Relaxed structures: Ti2Ge

One point defect at a time was put into Ti2Ge: Ti vacancy (8-fold site); Ti interstitial; H interstitial. The perfect cell has 24 atoms. Its lattice was held, and the atoms relaxed.

Ti2Ge (P4/nmm), relaxed in r2SCAN:
{"group": "P4/nmm", "origin": 2, "cell": {"a": 3.697, "c": 7.128}, "sites": [["Ge", "2c", 0.25, 0.25, 0.7248], ["Ti", "2a", 0.25, 0.75, 0], ["Ti", "2c", 0.25, 0.25, 0.3557]]}

A neutral Ti vacancy (8-fold site) in Ti2Ge (P4/nmm), 24-atom cell, relaxed in r2SCAN:
{"group": "I-4m2", "cell": {"a": 7.395, "c": 14.257}, "sites": [["Ge", "8i", 0, 0.2519, 0.1431], ["Ge", "8i", 0, 0.2541, 0.6325], ["Ti", "2b", 0, 0, 0.5], ["Ti", "4f", 0, 0.5, 0.0054], ["Ti", "8g", 0.2264, 0.2264, 0], ["Ti", "8i", 0, 0.2459, 0.3259], ["Ti", "8i", 0, 0.2479, 0.8202]]}

A neutral Ti vacancy (8-fold site) in Ti2Ge (P4/nmm), 24-atom cell, relaxed in PBEsol:
{"group": "I-4m2", "cell": {"a": 7.303, "c": 14.234}, "sites": [["Ge", "8i", 0, 0.2523, 0.1437], ["Ge", "8i", 0, 0.2545, 0.6317], ["Ti", "2b", 0, 0, 0.5], ["Ti", "4f", 0, 0.5, 0.0058], ["Ti", "8g", 0.2244, 0.2244, 0], ["Ti", "8i", 0, 0.2449, 0.325], ["Ti", "8i", 0, 0.2488, 0.8185]]}

A neutral Ti interstitial in Ti2Ge (P4/nmm), 24-atom cell, relaxed in r2SCAN:
{"group": "I-4m2", "cell": {"a": 7.395, "c": 14.257}, "sites": [["Ge", "8i", 0, 0.24, 0.3622], ["Ge", "8i", 0, 0.274, 0.8698], ["Ti", "2a", 0, 0, 0], ["Ti", "2b", 0, 0, 0.5], ["Ti", "2c", 0, 0.5, 0.25], ["Ti", "4f", 0, 0.5, 0.0147], ["Ti", "8g", 0.2454, 0.2454, 0.5], ["Ti", "8i", 0, 0.1994, 0.1699], ["Ti", "8i", 0, 0.249, 0.6835]]}

A neutral Ti interstitial in Ti2Ge (P4/nmm), 24-atom cell, relaxed in PBEsol:
{"group": "I-4m2", "cell": {"a": 7.303, "c": 14.234}, "sites": [["Ge", "8i", 0, 0.2399, 0.3624], ["Ge", "8i", 0, 0.2746, 0.87], ["Ti", "2a", 0, 0, 0], ["Ti", "2b", 0, 0, 0.5], ["Ti", "2c", 0, 0.5, 0.25], ["Ti", "4f", 0, 0.5, 0.0142], ["Ti", "8g", 0.2455, 0.2455, 0.5], ["Ti", "8i", 0, 0.2012, 0.1704], ["Ti", "8i", 0, 0.2486, 0.685]]}

A neutral H interstitial in Ti2Ge (P4/nmm), 24-atom cell, relaxed in r2SCAN:
{"group": "I4mm", "cell": {"a": 7.395, "c": 14.257}, "sites": [["Ge", "2a", 0, 0, 0.3702], ["Ge", "2a", 0, 0, 0.8644], ["Ge", "4b", 0, 0.5, 0.3677], ["Ge", "8c", 0.2499, 0.2499, 0.6428], ["H", "2a", 0, 0, 0.0523], ["Ti", "2a", 0, 0, 0.1872], ["Ti", "2a", 0, 0, 0.6817], ["Ti", "4b", 0, 0.5, 0.1833], ["Ti", "8c", 0.2492, 0.2492, 0.3271], ["Ti", "8d", 0, 0.2506, 0.0047], ["Ti", "8d", 0, 0.2514, 0.5057]]}

A neutral H interstitial in Ti2Ge (P4/nmm), 24-atom cell, relaxed in PBEsol:
{"group": "I4mm", "cell": {"a": 7.303, "c": 14.234}, "sites": [["Ge", "2a", 0, 0, 0.3701], ["Ge", "2a", 0, 0, 0.8652], ["Ge", "4b", 0, 0.5, 0.3678], ["Ge", "8c", 0.2499, 0.2499, 0.6426], ["H", "2a", 0, 0, 0.0534], ["Ti", "2a", 0, 0, 0.1881], ["Ti", "2a", 0, 0, 0.6833], ["Ti", "4b", 0, 0.5, 0.1845], ["Ti", "8c", 0.2494, 0.2494, 0.3258], ["Ti", "8d", 0, 0.2511, 0.5055], ["Ti", "8d", 0, 0.2511, 0.0048]]}
